Monoclinic Bi4Se3Te3 from first principles

Bi4Se3Te3 was derived from Sb4Se3Te3 (Pm; itself made from Sb2Se3 by substitution) by replacing Sb by Bi.

We optimised the atoms and lattice with plane-wave PBE+D3(BJ), keeping the symmetry. For comparison we relaxed it with the machine-learned potential MACE-MPA-0+D3(BJ).

Computing times, on virtual CPUs of a shared Intel Xeon (Granite Rapids) server
Method | k-points | One run
PBE+D3(BJ) | 3×8×3 | 3.6 min on 8 CPUs
r2SCAN+rVV10 | 3×8×3 | 4.5 min on 4 CPUs
MACE-MPA-0+D3(BJ) | n/a | 3 s on 1 CPU
One run is the wall time to compute the 20-atom cell from scratch, at fixed geometry with those k-points, plus any analysis of its bands, orbitals and charges, which differs between methods.

Spin-orbit coupling is left out of the properties listed below, though the crystal holds Bi and Te.

The crystal is monoclinic (Pm). Its primitive cell in POSCAR format:
Bi4Se3Te3
1.0
-11.8287 0 -0.0781
0 -4.2293 0
0.0849 0 12.2102
Se Bi Te
6 8 6
Direct
0.3588 0.5 0.556
0.6221 0 0.447
0.8083 0.5 0.2148
0.6869 0.5 0.7054
0.0438 0.5 0.3827
0.4606 0.5 0.877
0.9628 0 0.1651
0.0509 0.5 0.8364
0.4546 0.5 0.3525
0.5305 0 0.6526
0.677 0.5 0.0075
0.3484 0 0.9913
0.1596 0 0.4927
0.8101 0.5 0.5022
0.8709 0 0.9384
0.1488 0.5 0.0603
0.2191 0 0.7674
0.2885 0 0.2749
0.9334 0 0.6315
0.5648 0 0.1439

Property | Method and value
Band gap (eV) | PBE+D3(BJ) gives 0.66
Formation energy (eV/atom) | PBE+D3(BJ) gives −0.268, MACE-MPA-0+D3(BJ) gives −0.298
Volume per atom (Å³) | PBE+D3(BJ) gives 30.54, MACE-MPA-0+D3(BJ) gives 30.64
Bulk modulus (GPa) | MACE-MPA-0+D3(BJ) gives 30

In PBE+D3(BJ) the gap is nearly direct; the valence edge is mainly Te p and Se p; the conduction edge is mainly Bi p.

A sample of this composition has been made, with a cell that fits R-3m (Sharma et al., 2020).

At 0 K, MACE-MPA-0+D3(BJ) finds no imaginary vibration in a supercell of 80 atoms.